Relaxed structures: YGaF6

In YGaF6, one Y atom in 8 was replaced by Zr, Lu or Hf. All runs used one cell of 64 atoms, in which the atoms and the lattice relaxed.

YGaF6 (Fm-3m), relaxed in vdW-DF3-opt2 (Quantum ESPRESSO):
{"group": "Fm-3m", "cell": {"a": 8.147}, "sites": [["F", "24e", 0, 0, 0.2662], ["Ga", "4b", 0, 0, 0.5], ["Y", "4a", 0, 0, 0]]}

YGaF6 (Fm-3m), relaxed in HISS (our DFT code):
{"group": "Fm-3m", "cell": {"a": 8.102}, "sites": [["F", "24e", 0, 0, 0.2677], ["Ga", "4b", 0, 0, 0.5], ["Y", "4a", 0, 0, 0]]}

Zr substituting for Y in YGaF6 (Fm-3m), 1 in 8, spin-polarized, relaxed in r2SCAN (our DFT code):
{"group": "Fm-3m", "cell": {"a": 16.196}, "sites": [["F", "24e", 0, 0, 0.1317], ["F", "24e", 0, 0, 0.3657], ["F", "48g", 0.1337, 0.25, 0.25], ["F", "96j", 0, 0.1162, 0.2492], ["Ga", "8c", 0.25, 0.25, 0.25], ["Ga", "24e", 0, 0, 0.2488], ["Y", "4b", 0, 0, 0.5], ["Y", "24d", 0, 0.25, 0.25], ["Zr", "4a", 0, 0, 0]]}

Zr substituting for Y in YGaF6 (Fm-3m), 1 in 8, spin-polarized, relaxed in PBEsol (our DFT code):
{"group": "Fm-3m", "cell": {"a": 16.187}, "sites": [["F", "24e", 0, 0, 0.1293], ["F", "24e", 0, 0, 0.3663], ["F", "48g", 0.1331, 0.25, 0.25], ["F", "96j", 0, 0.1167, 0.2483], ["Ga", "8c", 0.25, 0.25, 0.25], ["Ga", "24e", 0, 0, 0.2488], ["Y", "4b", 0, 0, 0.5], ["Y", "24d", 0, 0.25, 0.25], ["Zr", "4a", 0, 0, 0]]}

Zr substituting for Y in YGaF6 (Fm-3m), 1 in 8, spin-polarized, relaxed in r2SCAN+D3(BJ)-ATM (our DFT code):
{"group": "Fm-3m", "cell": {"a": 16.176}, "sites": [["F", "24e", 0, 0, 0.1315], ["F", "24e", 0, 0, 0.3658], ["F", "48g", 0.1337, 0.25, 0.25], ["F", "96j", 0, 0.1162, 0.2491], ["Ga", "8c", 0.25, 0.25, 0.25], ["Ga", "24e", 0, 0, 0.2488], ["Y", "4b", 0, 0, 0.5], ["Y", "24d", 0, 0.25, 0.25], ["Zr", "4a", 0, 0, 0]]}

Lu substituting for Y in YGaF6 (Fm-3m), 1 in 8, relaxed in r2SCAN (our DFT code):
{"group": "Fm-3m", "cell": {"a": 16.201}, "sites": [["F", "24e", 0, 0, 0.1319], ["F", "24e", 0, 0, 0.3658], ["F", "48g", 0.1337, 0.25, 0.25], ["F", "96j", 0, 0.1162, 0.2492], ["Ga", "8c", 0.25, 0.25, 0.25], ["Ga", "24e", 0, 0, 0.2489], ["Lu", "4a", 0, 0, 0], ["Y", "4b", 0, 0, 0.5], ["Y", "24d", 0, 0.25, 0.25]]}

Lu substituting for Y in YGaF6 (Fm-3m), 1 in 8, relaxed in PBEsol (our DFT code):
{"group": "Fm-3m", "cell": {"a": 16.193}, "sites": [["F", "24e", 0, 0, 0.1315], ["F", "24e", 0, 0, 0.3664], ["F", "48g", 0.1331, 0.25, 0.25], ["F", "96j", 0, 0.1168, 0.2494], ["Ga", "8c", 0.25, 0.25, 0.25], ["Ga", "24e", 0, 0, 0.2491], ["Lu", "4a", 0, 0, 0], ["Y", "4b", 0, 0, 0.5], ["Y", "24d", 0, 0.25, 0.25]]}

Lu substituting for Y in YGaF6 (Fm-3m), 1 in 8, relaxed in r2SCAN+D3(BJ)-ATM (our DFT code):
{"group": "Fm-3m", "cell": {"a": 16.181}, "sites": [["F", "24e", 0, 0, 0.1318], ["F", "24e", 0, 0, 0.3658], ["F", "48g", 0.1337, 0.25, 0.25], ["F", "96j", 0, 0.1162, 0.2492], ["Ga", "8c", 0.25, 0.25, 0.25], ["Ga", "24e", 0, 0, 0.2489], ["Lu", "4a", 0, 0, 0], ["Y", "4b", 0, 0, 0.5], ["Y", "24d", 0, 0.25, 0.25]]}

Lu substituting for Y in YGaF6 (Fm-3m), 1 in 8, relaxed in HISS (our DFT code):
{"group": "Fm-3m", "cell": {"a": 16.186}, "sites": [["F", "24e", 0, 0, 0.1323], ["F", "24e", 0, 0, 0.3658], ["F", "48g", 0.1338, 0.25, 0.25], ["F", "96j", 0, 0.1161, 0.2494], ["Ga", "8c", 0.25, 0.25, 0.25], ["Ga", "24e", 0, 0, 0.2491], ["Lu", "4a", 0, 0, 0], ["Y", "4b", 0, 0, 0.5], ["Y", "24d", 0, 0.25, 0.25]]}

Lu substituting for Y in YGaF6 (Fm-3m), 1 in 8, relaxed in HSE06 (our DFT code):
{"group": "Fm-3m", "cell": {"a": 16.225}, "sites": [["F", "24e", 0, 0, 0.1321], ["F", "24e", 0, 0, 0.3661], ["F", "48g", 0.1335, 0.25, 0.25], ["F", "96j", 0, 0.1164, 0.2494], ["Ga", "8c", 0.25, 0.25, 0.25], ["Ga", "24e", 0, 0, 0.2492], ["Lu", "4a", 0, 0, 0], ["Y", "4b", 0, 0, 0.5], ["Y", "24d", 0, 0.25, 0.25]]}

Hf substituting for Y in YGaF6 (Fm-3m), 1 in 8, relaxed in r2SCAN (our DFT code) (doubtful: the cells may be in different spin or electronic states, so their differences needn't come from the stated change):
{"group": "Fm-3m", "cell": {"a": 16.195}, "sites": [["F", "24e", 0, 0, 0.1263], ["F", "24e", 0, 0, 0.3656], ["F", "48g", 0.1335, 0.25, 0.25], ["F", "96j", 0, 0.1159, 0.2471], ["Ga", "8c", 0.25, 0.25, 0.25], ["Ga", "24e", 0, 0, 0.2486], ["Hf", "4a", 0, 0, 0], ["Y", "4b", 0, 0, 0.5], ["Y", "24d", 0, 0.25, 0.25]]}

Hf substituting for Y in YGaF6 (Fm-3m), 1 in 8, relaxed in PBEsol (our DFT code):
{"group": "Fm-3m", "cell": {"a": 16.228}, "sites": [["F", "24e", 0, 0, 0.1238], ["F", "24e", 0, 0, 0.367], ["F", "48g", 0.1331, 0.25, 0.25], ["F", "96j", 0, 0.1169, 0.2468], ["Ga", "8c", 0.25, 0.25, 0.25], ["Ga", "24e", 0, 0, 0.25], ["Hf", "4a", 0, 0, 0], ["Y", "4b", 0, 0, 0.5], ["Y", "24d", 0, 0.25, 0.25]]}

Hf substituting for Y in YGaF6 (Fm-3m), 1 in 8, relaxed in vdW-DF3-opt2 (Quantum ESPRESSO):
{"group": "Fm-3m", "cell": {"a": 16.293}, "sites": [["F", "24e", 0, 0, 0.1237], ["F", "24e", 0, 0, 0.3668], ["F", "48g", 0.133, 0.25, 0.25], ["F", "96j", 0, 0.1168, 0.2466], ["Ga", "8c", 0.25, 0.25, 0.25], ["Ga", "24e", 0, 0, 0.2496], ["Hf", "4a", 0, 0, 0], ["Y", "4b", 0, 0, 0.5], ["Y", "24d", 0, 0.25, 0.25]]}

Hf substituting for Y in YGaF6 (Fm-3m), 1 in 8, relaxed in r2SCAN+D3(BJ)-ATM (our DFT code) (doubtful: the cells may be in different spin or electronic states, so their differences needn't come from the stated change):
{"group": "Fm-3m", "cell": {"a": 16.175}, "sites": [["F", "24e", 0, 0, 0.1263], ["F", "24e", 0, 0, 0.3657], ["F", "48g", 0.1335, 0.25, 0.25], ["F", "96j", 0, 0.116, 0.247], ["Ga", "8c", 0.25, 0.25, 0.25], ["Ga", "24e", 0, 0, 0.2487], ["Hf", "4a", 0, 0, 0], ["Y", "4b", 0, 0, 0.5], ["Y", "24d", 0, 0.25, 0.25]]}
